Relaxed structures: Mg3ZnO4

Films of Mg3ZnO4 with (11-20) faces were cut to different thicknesses. Each has the bulk's composition, and bare surfaces. The in-plane lattice was held at the bulk's, and all atoms relaxed.

Mg3ZnO4 (P3m1), relaxed in LDA (VASP):
{"group": "P3m1", "cell": {"a": 3.213, "c": 10.301}, "sites": [["Mg", "1a", 0, 0, 0.2219], ["Mg", "1b", "1/3", "2/3", 0.9698], ["Mg", "1c", "2/3", "1/3", 0.4711], ["O", "1a", 0, 0, 0.0307], ["O", "1a", 0, 0, 0.5277], ["O", "1b", "1/3", "2/3", 0.7798], ["O", "1c", "2/3", "1/3", 0.2814], ["Zn", "1a", 0, 0, 0.7177]]}

The (11-20) surface of Mg3ZnO4 (P3m1), 4.8 Å film, relaxed in LDA (VASP):
24
Lattice="10.3009 0 0 0 5.5653 0 0 0 16.2131" pbc="T T F"
O 2.232 0.781 6.5
O 9.914 2.66 6.54
O 4.825 2.915 6.517
O 7.342 4.783 6.529
Mg 0.356 0.944 6.617
Mg 8.081 3.048 6.603
Mg 5.469 4.683 6.601
Zn 3.057 2.42 6.689
O 4.807 0.138 8.107
Mg 7.998 0.151 8.107
Mg 5.477 1.977 8.107
O 7.394 2.012 8.107
Mg 0.313 3.605 8.107
O 2.263 3.557 8.107
Zn 2.843 5.408 8.107
O 9.968 5.464 8.107
Zn 3.057 2.42 9.524
Mg 0.356 0.944 9.596
Mg 8.081 3.048 9.61
Mg 5.469 4.683 9.612
O 2.232 0.781 9.713
O 9.914 2.66 9.673
O 4.825 2.915 9.696
O 7.342 4.783 9.684

The (11-20) surface of Mg3ZnO4 (P3m1), 6.4 Å film, relaxed in LDA (VASP):
32
Lattice="10.3009 0 0 0 5.5653 0 0 0 17.8197" pbc="T T F"
O 2.245 0.822 6.502
O 9.905 2.673 6.537
O 4.829 2.887 6.523
O 7.346 4.736 6.519
Mg 0.375 0.978 6.65
Mg 8.064 2.999 6.616
Mg 5.48 4.646 6.601
Zn 3.045 2.471 6.735
O 4.837 0.086 8.104
Mg 8.013 0.106 8.062
Mg 5.462 1.936 8.091
O 7.396 1.964 8.11
Mg 0.299 3.646 8.052
O 2.252 3.612 8.103
Zn 2.882 5.456 8.065
O 9.979 5.503 8.109
O 2.252 0.829 9.717
O 9.979 2.721 9.711
O 4.837 2.869 9.716
Mg 5.462 4.719 9.729
O 7.396 4.746 9.71
Mg 0.299 0.863 9.768
Zn 2.882 2.673 9.755
Mg 8.013 2.889 9.757
Zn 3.045 5.254 11.084
Mg 8.064 0.217 11.204
Mg 5.48 1.864 11.219
Mg 0.375 3.76 11.17
O 4.829 0.105 11.297
O 7.346 1.953 11.301
O 2.245 3.605 11.318
O 9.905 5.456 11.283

The (11-20) surface of Mg3ZnO4 (P3m1), 8.0 Å film, relaxed in LDA (VASP):
40
Lattice="10.3009 0 0 0 5.5653 0 0 0 19.4262" pbc="T T F"
O 2.241 0.83 6.503
O 9.917 2.686 6.541
O 4.83 2.872 6.518
O 7.343 4.718 6.516
Mg 0.372 0.983 6.636
Mg 8.071 2.988 6.608
Mg 5.476 4.632 6.597
Zn 3.042 2.478 6.732
O 4.839 0.073 8.101
Mg 8.003 0.08 8.069
Mg 5.466 1.919 8.084
O 7.4 1.939 8.094
O 2.261 3.636 8.098
Mg 0.307 3.658 8.066
Zn 2.88 5.486 8.087
O 9.971 5.51 8.096
Mg 0.291 0.882 9.713
O 2.254 0.862 9.713
Zn 2.909 2.714 9.713
O 4.868 2.831 9.713
O 9.991 2.753 9.713
Mg 8.022 2.861 9.713
Mg 5.443 4.702 9.713
O 7.401 4.727 9.713
O 4.839 0.073 11.326
Mg 5.466 1.919 11.342
O 7.4 1.939 11.332
O 2.261 3.636 11.328
Zn 2.88 5.486 11.339
O 9.971 5.51 11.33
Mg 8.003 0.08 11.358
Mg 0.307 3.658 11.36
Zn 3.042 2.478 12.694
Mg 0.372 0.983 12.79
Mg 8.071 2.988 12.818
Mg 5.476 4.632 12.829
O 2.241 0.83 12.923
O 9.917 2.686 12.885
O 4.83 2.872 12.908
O 7.343 4.718 12.91
